Relaxed structures: Al2NP

One point defect at a time was put into Al2NP: N vacancy; Al vacancy (3-fold site); H interstitial. The perfect cell has 28 atoms. Its lattice was held, and the atoms relaxed.

A neutral N vacancy in Al2NP (R3m), 28-atom cell, spin-polarized, relaxed in PBEsol (VASP):
{"group": "R3", "cell": {"a": 9.115, "c": 17.441}, "sites": [["Al", "3a", 0, 0, 0.514], ["Al", "3a", 0, 0, 0.952], ["Al", "9b", 0.0408, 0.2314, 0.1777], ["Al", "9b", 0.0478, 0.2415, 0.6528], ["Al", "9b", 0.1171, 0.723, 0.5171], ["Al", "9b", 0.1415, 0.7148, 0.9855], ["N", "9b", 0.0358, 0.226, 0.5433], ["N", "9b", 0.144, 0.7029, 0.8764], ["P", "3a", 0, 0, 0.38], ["P", "9b", 0.0451, 0.2207, 0.0407], ["P", "9b", 0.1448, 0.7149, 0.3827]]}

A neutral Al vacancy (3-fold site) in Al2NP (R3m), 28-atom cell, relaxed in PBEsol (VASP):
{"group": "R3", "cell": {"a": 9.115, "c": 17.441}, "sites": [["Al", "3a", 0, 0, 0.1227], ["Al", "9b", 0.0351, 0.2327, 0.3239], ["Al", "9b", 0.049, 0.2447, 0.7866], ["Al", "9b", 0.1479, 0.7138, 0.6568], ["Al", "9b", 0.1517, 0.708, 0.1249], ["N", "3a", 0, 0, 0.0162], ["N", "9b", 0.0359, 0.4301, 0.3533], ["N", "9b", 0.1376, 0.7028, 0.0178], ["P", "3a", 0, 0, 0.5372], ["P", "9b", 0.0548, 0.2403, 0.1898], ["P", "9b", 0.1442, 0.7125, 0.5197]]}
